Computed properties of Ag10Te4SeS (C2)

Ag10Te4SeS was derived from Ag5Te2Se (C2/c) by replacing 50% of the Se by S in an ordered pattern.

Method
We optimised the atoms and lattice with plane-wave r2SCAN in VASP, keeping the symmetry. For comparison we relaxed it with PBEsol (VASP) and the machine-learned potential PET-OMAD-S.

Computing times, on virtual CPUs of a shared Intel Xeon server
Method | k-points | One run
r2SCAN (VASP) | 7×7×2 | not given
r2SCAN (GPAW) | 7×7×2 | 12 min on 8 CPUs
PBEsol (VASP) | 7×7×2 | not given
OFR2 (VASP) | 7×7×2 | not given
PET-OMAD-S | n/a | under 1 s on 1 CPU
One run is the wall time to compute the 16-atom cell from scratch, at fixed geometry with those k-points, plus any analysis of its bands, orbitals and charges, which differs between methods.

The formation energy's elemental references include the S8 molecule. The density of states is a broadened average over interpolated bands, and can be 20% or more from the value at the Fermi level itself.

Structure
The crystal is monoclinic (C2). Its primitive cell in POSCAR format:
Ag10Te4SeS
1.0
2.3046 -6.8565 0.0436
2.3046 6.8565 0.0436
-0.2491 0 13.0577
S Se Ag Te
1 1 10 4
Direct
0.3835 0.6165 0.25
0.6208 0.3792 0.75
0.9485 0.0515 0.25
0.0343 0.9657 0.75
0.8213 0.4603 0.5712
0.1879 0.542 0.4199
0.5397 0.1787 0.9288
0.458 0.8121 0.0801
0.2091 0.2757 0.9548
0.7783 0.7074 0.0505
0.7243 0.7909 0.5452
0.2926 0.2217 0.4495
0.1321 0.3749 0.6186
0.8843 0.6399 0.3762
0.6251 0.8679 0.8814
0.3601 0.1157 0.1238

Properties
Property | Method and value
Formation energy (eV/atom) | r2SCAN gives −0.035, PBEsol gives 0.031, PET-OMAD-S gives 0.045
Volume per atom (Å³) | r2SCAN gives 25.80, PBEsol gives 24.24, PET-OMAD-S gives 24.51
Density of states within 0.4 eV of E_F (states/eV per atom) | r2SCAN gives 0.38, PBEsol gives 0.35

It has no band gap in r2SCAN, and the states at the Fermi level are mainly Ag d and Te p.

Stability
At 0 K, PET-OMAD-S finds almost no stiffness against one strain.